Relaxed structures: MnFe3Ni3

In MnFe3Ni3, every Mn atom was replaced by Cr, Co or Cu. Each began in the structure of MnFe3Ni3, and the atoms and the lattice relaxed within its symmetry.

MnFe3Ni3 (R3m), spin-polarized, relaxed in PBEsol (VASP) (doubtful):
{"group": "R3m", "cell": {"a": 2.442, "c": 42.28}, "sites": [["Fe", "3a", 0, 0, 0.573], ["Fe", "3a", 0, 0, 0.857], ["Fe", "3a", 0, 0, 0.9996], ["Mn", "3a", 0, 0, 0.2856], ["Ni", "3a", 0, 0, 0.1428], ["Ni", "3a", 0, 0, 0.4282], ["Ni", "3a", 0, 0, 0.7138]]}

CuFe3Ni3 (R3m), spin-polarized, relaxed in r2SCAN (VASP):
{"group": "R3m", "cell": {"a": 2.504, "c": 43.661}, "sites": [["Cu", "3a", 0, 0, 0.2866], ["Fe", "3a", 0, 0, 0.0026], ["Fe", "3a", 0, 0, 0.5708], ["Fe", "3a", 0, 0, 0.8545], ["Ni", "3a", 0, 0, 0.1413], ["Ni", "3a", 0, 0, 0.4285], ["Ni", "3a", 0, 0, 0.7157]]}
